Relaxed structures: BaNiO3

In BaNiO3, one Ba atom in 6 was replaced by Ca or Sc. All runs used one cell of 30 atoms, in which the atoms and the lattice relaxed.

Ca substituting for Ba in BaNiO3 (P63mc), 1 in 6, relaxed in PBEsol:
{"group": "R3", "cell": {"a": 9.573, "c": 14.397}, "sites": [["Ba", "3a", 0, 0, 0.6593], ["Ba", "3a", 0, 0, 0.9929], ["Ba", "9b", 0.0018, 0.3384, 0.1563], ["Ca", "3a", 0, 0, 0.2968], ["Ni", "9b", 0.0069, 0.6679, 0.9234], ["Ni", "9b", 0.0074, 0.6712, 0.0901], ["O", "9b", 0.0017, 0.8224, 0.1731], ["O", "9b", 0.0022, 0.8134, 0.839], ["O", "9b", 0.0143, 0.5246, 0.008], ["O", "9b", 0.1437, 0.8083, 0.6729], ["O", "9b", 0.1507, 0.6715, 0.1776], ["O", "9b", 0.1601, 0.8167, 0.0059]]}

Ca substituting for Ba in BaNiO3 (P63mc), 1 in 6, relaxed in r2SCAN (doubtful):
{"group": "R3", "cell": {"a": 9.676, "c": 14.358}, "sites": [["Ba", "3a", 0, 0, 0.3302], ["Ba", "3a", 0, 0, 0.6643], ["Ba", "9b", 0.0021, 0.3393, 0.8273], ["Ca", "3a", 0, 0, 0.9652], ["Ni", "9b", 0.0072, 0.6679, 0.5892], ["Ni", "9b", 0.0076, 0.6715, 0.7558], ["O", "9b", 0.002, 0.8217, 0.8388], ["O", "9b", 0.0026, 0.8119, 0.5045], ["O", "9b", 0.0143, 0.5259, 0.6739], ["O", "9b", 0.1421, 0.8066, 0.3384], ["O", "9b", 0.1494, 0.672, 0.8433], ["O", "9b", 0.1591, 0.8156, 0.6715]]}

Ca substituting for Ba in BaNiO3 (P63mc), 1 in 6, relaxed in r2SCANh (doubtful):
{"group": "R3", "cell": {"a": 9.662, "c": 14.293}, "sites": [["Ba", "3a", 0, 0, 0.3303], ["Ba", "3a", 0, 0, 0.6644], ["Ba", "9b", 0.0021, 0.3394, 0.8275], ["Ca", "3a", 0, 0, 0.9651], ["Ni", "9b", 0.0071, 0.6679, 0.5891], ["Ni", "9b", 0.0074, 0.6715, 0.7557], ["O", "9b", 0.002, 0.8209, 0.8388], ["O", "9b", 0.0027, 0.8113, 0.5044], ["O", "9b", 0.0137, 0.5264, 0.674], ["O", "9b", 0.1416, 0.806, 0.3383], ["O", "9b", 0.1486, 0.672, 0.8432], ["O", "9b", 0.158, 0.8149, 0.6716]]}

Ca substituting for Ba in BaNiO3 (P63mc), 1 in 6, relaxed in HSE06:
{"group": "R3", "cell": {"a": 9.684, "c": 14.363}, "sites": [["Ba", "3a", 0, 0, 0.6594], ["Ba", "3a", 0, 0, 0.9933], ["Ba", "9b", 0.0025, 0.3398, 0.1566], ["Ca", "3a", 0, 0, 0.294], ["Ni", "9b", 0.0067, 0.6717, 0.09], ["Ni", "9b", 0.0068, 0.6681, 0.9234], ["O", "9b", 0.0017, 0.8198, 0.1736], ["O", "9b", 0.0028, 0.8105, 0.8389], ["O", "9b", 0.0125, 0.5275, 0.0085], ["O", "9b", 0.1413, 0.8056, 0.6726], ["O", "9b", 0.1473, 0.6721, 0.1773], ["O", "9b", 0.1557, 0.8144, 0.0061]]}

Sc substituting for Ba in BaNiO3 (P63mc), 1 in 6, spin-polarized, relaxed in PBEsol (doubtful: the result may have an error that comes from the set-up or the analysis):
{"group": "R3", "cell": {"a": 9.558, "c": 14.494}, "sites": [["Ba", "3a", 0, 0, 0.6563], ["Ba", "3a", 0, 0, 0.9854], ["Ba", "9b", 0.0038, 0.345, 0.1522], ["Ni", "9b", 0.0083, 0.6738, 0.0914], ["Ni", "9b", 0.0108, 0.67, 0.9255], ["O", "9b", 0.0054, 0.8136, 0.84], ["O", "9b", 0.0214, 0.5283, 0.0087], ["O", "9b", 0.1418, 0.8071, 0.6727], ["O", "9b", 0.1502, 0.6769, 0.1803], ["O", "9b", 0.1606, 0.8212, 0.0077], ["O", "9b", 0.1673, 0.1658, 0.1813], ["Sc", "3a", 0, 0, 0.2663]]}

Sc substituting for Ba in BaNiO3 (P63mc), 1 in 6, spin-polarized, relaxed in r2SCAN (doubtful):
{"group": "R3", "cell": {"a": 9.668, "c": 14.467}, "sites": [["Ba", "3a", 0, 0, 0.6597], ["Ba", "3a", 0, 0, 0.9882], ["Ba", "9b", 0.0045, 0.3465, 0.1555], ["Ni", "9b", 0.0082, 0.6741, 0.0907], ["Ni", "9b", 0.0117, 0.6701, 0.925], ["O", "9b", 0.0067, 0.8126, 0.8394], ["O", "9b", 0.0204, 0.5289, 0.0082], ["O", "9b", 0.1402, 0.8051, 0.6715], ["O", "9b", 0.1485, 0.6776, 0.1798], ["O", "9b", 0.1594, 0.82, 0.0072], ["O", "9b", 0.1674, 0.1659, 0.1811], ["Sc", "3a", 0, 0, 0.2649]]}

Sc substituting for Ba in BaNiO3 (P63mc), 1 in 6, spin-polarized, relaxed in r2SCANh (doubtful):
{"group": "R3", "cell": {"a": 9.651, "c": 14.421}, "sites": [["Ba", "3a", 0, 0, 0.6594], ["Ba", "3a", 0, 0, 0.9881], ["Ba", "9b", 0.0044, 0.3467, 0.1556], ["Ni", "9b", 0.0083, 0.6742, 0.0906], ["Ni", "9b", 0.0118, 0.6696, 0.925], ["O", "9b", 0.0001, 0.833, 0.1813], ["O", "9b", 0.0073, 0.8118, 0.8397], ["O", "9b", 0.0199, 0.5289, 0.0081], ["O", "9b", 0.1393, 0.804, 0.6714], ["O", "9b", 0.1479, 0.6775, 0.1798], ["O", "9b", 0.1592, 0.8191, 0.0069], ["Sc", "3a", 0, 0, 0.2649]]}

Sc substituting for Ba in BaNiO3 (P63mc), 1 in 6, spin-polarized, relaxed in HSE06 (doubtful: the result may have an error that comes from the set-up or the analysis):
{"group": "R3", "cell": {"a": 9.68, "c": 14.522}, "sites": [["Ba", "3a", 0, 0, 0.3207], ["Ba", "3a", 0, 0, 0.6504], ["Ba", "9b", 0.0048, 0.3473, 0.8183], ["Ni", "9b", 0.0006, 0.6599, 0.4247], ["Ni", "9b", 0.0114, 0.6696, 0.5927], ["O", "9b", 0.0078, 0.8111, 0.5078], ["O", "9b", 0.0181, 0.5292, 0.6757], ["O", "9b", 0.1385, 0.8041, 0.3387], ["O", "9b", 0.1466, 0.6782, 0.8469], ["O", "9b", 0.1557, 0.8182, 0.6749], ["O", "9b", 0.166, 0.6674, 0.5162], ["Sc", "3a", 0, 0, 0.9289]]}
